Relaxed structures: FeNi2O4

In FeNi2O4, a fraction x of the Fe atoms was replaced by Mn. Every composition used one cell of 14 atoms with 2 of these sites, and the atoms and the lattice relaxed.

FeNi2O4 (Fd-3m), spin-polarized, relaxed in PBEsol (Quantum ESPRESSO) (doubtful):
{"group": "Fd-3m", "origin": 2, "cell": {"a": 7.989}, "sites": [["Fe", "8b", 0.125, 0.125, 0.625], ["Ni", "16c", 0, 0, 0], ["O", "32e", 0.0038, 0.0038, 0.2462]]}

MnNi2O4 (Fd-3m), spin-polarized, relaxed in r2SCAN (VASP):
{"group": "Fd-3m", "origin": 2, "cell": {"a": 8.231}, "sites": [["Mn", "8a", 0.125, 0.125, 0.125], ["Ni", "16d", 0, 0, 0.5], ["O", "32e", 0.0073, 0.0073, 0.7427]]}

MnNi2O4 (Fd-3m), spin-polarized, relaxed in PBEsol (Quantum ESPRESSO) (doubtful):
{"group": "Fd-3m", "origin": 2, "cell": {"a": 8.018}, "sites": [["Mn", "8a", 0.125, 0.125, 0.125], ["Ni", "16d", 0, 0, 0.5], ["O", "32e", 0.0016, 0.0016, 0.7484]]}
